Relaxed structures: NbAs

In NbAs, one As atom in 18 was replaced by Mn, Cd or Pt. All runs used one cell of 36 atoms, in which the atoms and the lattice relaxed.

Mn substituting for As in NbAs (I41md), 1 in 18, spin-polarized, relaxed in r2SCAN:
{"group": "Imm2", "cell": {"a": 10.343, "b": 10.436, "c": 11.773}, "sites": [["As", "2a", 0, 0, 0.9989], ["As", "4c", 0.1635, 0.5, 0.4978], ["As", "4c", 0.1715, 0, 0.7487], ["As", "4d", 0, 0.1675, 0.2499], ["As", "4d", 0, 0.3327, 0.0008], ["As", "8e", 0.1659, 0.3337, 0.7494], ["As", "8e", 0.1673, 0.164, 0.4999], ["Mn", "2b", 0, 0.5, 0.2569], ["Nb", "2a", 0, 0, 0.4154], ["Nb", "2b", 0, 0.5, 0.6678], ["Nb", "4c", 0.1652, 0.5, 0.917], ["Nb", "4c", 0.166, 0, 0.168], ["Nb", "4d", 0, 0.1648, 0.6679], ["Nb", "4d", 0, 0.3282, 0.4223], ["Nb", "8e", 0.1673, 0.3291, 0.166], ["Nb", "8e", 0.168, 0.1657, 0.9167]]}

Mn substituting for As in NbAs (I41md), 1 in 18, spin-polarized, relaxed in PBEsol:
{"group": "Imm2", "cell": {"a": 10.285, "b": 10.35, "c": 11.6}, "sites": [["As", "2a", 0, 0, 0.9985], ["As", "4c", 0.1647, 0.5, 0.4977], ["As", "4c", 0.169, 0, 0.749], ["As", "4d", 0, 0.1668, 0.2496], ["As", "4d", 0, 0.3332, 0.9997], ["As", "8e", 0.1669, 0.3331, 0.7484], ["As", "8e", 0.1676, 0.1645, 0.4999], ["Mn", "2b", 0, 0.5, 0.2577], ["Nb", "2a", 0, 0, 0.4163], ["Nb", "2b", 0, 0.5, 0.6676], ["Nb", "4c", 0.1657, 0.5, 0.9167], ["Nb", "4c", 0.166, 0, 0.1681], ["Nb", "4d", 0, 0.1655, 0.668], ["Nb", "4d", 0, 0.3304, 0.4199], ["Nb", "8e", 0.1647, 0.3331, 0.1682], ["Nb", "8e", 0.1674, 0.1663, 0.9171]]}

Cd substituting for As in NbAs (I41md), 1 in 18, relaxed in r2SCAN:
{"group": "Imm2", "cell": {"a": 10.333, "b": 10.513, "c": 11.782}, "sites": [["As", "2a", 0, 0, 0.9987], ["As", "4c", 0.1622, 0.5, 0.4972], ["As", "4c", 0.1739, 0, 0.7473], ["As", "4d", 0, 0.1652, 0.2505], ["As", "4d", 0, 0.3314, 0.0016], ["As", "8e", 0.1639, 0.3346, 0.7505], ["As", "8e", 0.1676, 0.1641, 0.4996], ["Cd", "2b", 0, 0.5, 0.2523], ["Nb", "2a", 0, 0, 0.4167], ["Nb", "2b", 0, 0.5, 0.6682], ["Nb", "4c", 0.1644, 0.5, 0.9175], ["Nb", "4c", 0.1675, 0, 0.1679], ["Nb", "4d", 0, 0.1645, 0.6685], ["Nb", "4d", 0, 0.3243, 0.4234], ["Nb", "8e", 0.1684, 0.1654, 0.9165], ["Nb", "8e", 0.1703, 0.3215, 0.1654]]}

Cd substituting for As in NbAs (I41md), 1 in 18, relaxed in PBEsol:
{"group": "Imm2", "cell": {"a": 10.311, "b": 10.403, "c": 11.627}, "sites": [["As", "2a", 0, 0, 0.9987], ["As", "4c", 0.1626, 0.5, 0.4977], ["As", "4c", 0.1726, 0, 0.7473], ["As", "4d", 0, 0.1665, 0.2498], ["As", "4d", 0, 0.3314, 0.0012], ["As", "8e", 0.1641, 0.3344, 0.7501], ["As", "8e", 0.1673, 0.164, 0.4991], ["Cd", "2b", 0, 0.5, 0.2517], ["Nb", "2a", 0, 0, 0.4164], ["Nb", "2b", 0, 0.5, 0.6687], ["Nb", "4c", 0.1644, 0.5, 0.9179], ["Nb", "4c", 0.1671, 0, 0.1684], ["Nb", "4d", 0, 0.1646, 0.6685], ["Nb", "4d", 0, 0.3252, 0.4241], ["Nb", "8e", 0.1682, 0.1653, 0.9172], ["Nb", "8e", 0.171, 0.3235, 0.1653]]}

Pt substituting for As in NbAs (I41md), 1 in 18, relaxed in r2SCAN:
{"group": "Imm2", "cell": {"a": 10.36, "b": 10.409, "c": 11.814}, "sites": [["As", "2a", 0, 0, 0.9984], ["As", "4c", 0.1646, 0.5, 0.4985], ["As", "4c", 0.1681, 0, 0.7482], ["As", "4d", 0, 0.1649, 0.2503], ["As", "4d", 0, 0.3323, 0.0003], ["As", "8e", 0.1666, 0.3336, 0.7491], ["As", "8e", 0.1686, 0.1646, 0.5006], ["Nb", "2a", 0, 0, 0.4171], ["Nb", "2b", 0, 0.5, 0.6671], ["Nb", "4c", 0.165, 0.5, 0.9162], ["Nb", "4c", 0.1666, 0, 0.167], ["Nb", "4d", 0, 0.1661, 0.6676], ["Nb", "4d", 0, 0.3251, 0.4203], ["Nb", "8e", 0.1664, 0.3307, 0.1679], ["Nb", "8e", 0.1675, 0.1659, 0.9164], ["Pt", "2b", 0, 0.5, 0.2573]]}

Pt substituting for As in NbAs (I41md), 1 in 18, relaxed in PBEsol:
{"group": "Imm2", "cell": {"a": 10.301, "b": 10.346, "c": 11.658}, "sites": [["As", "2a", 0, 0, 0.998], ["As", "4c", 0.1644, 0.5, 0.4982], ["As", "4c", 0.1679, 0, 0.748], ["As", "4d", 0, 0.165, 0.2498], ["As", "4d", 0, 0.3323, 0.9997], ["As", "8e", 0.1667, 0.3334, 0.7485], ["As", "8e", 0.1688, 0.1641, 0.5004], ["Nb", "2a", 0, 0, 0.4173], ["Nb", "2b", 0, 0.5, 0.6673], ["Nb", "4c", 0.1648, 0.5, 0.9161], ["Nb", "4c", 0.1665, 0, 0.1672], ["Nb", "4d", 0, 0.166, 0.6678], ["Nb", "4d", 0, 0.3246, 0.4211], ["Nb", "8e", 0.1661, 0.3312, 0.1681], ["Nb", "8e", 0.1676, 0.166, 0.9167], ["Pt", "2b", 0, 0.5, 0.2587]]}
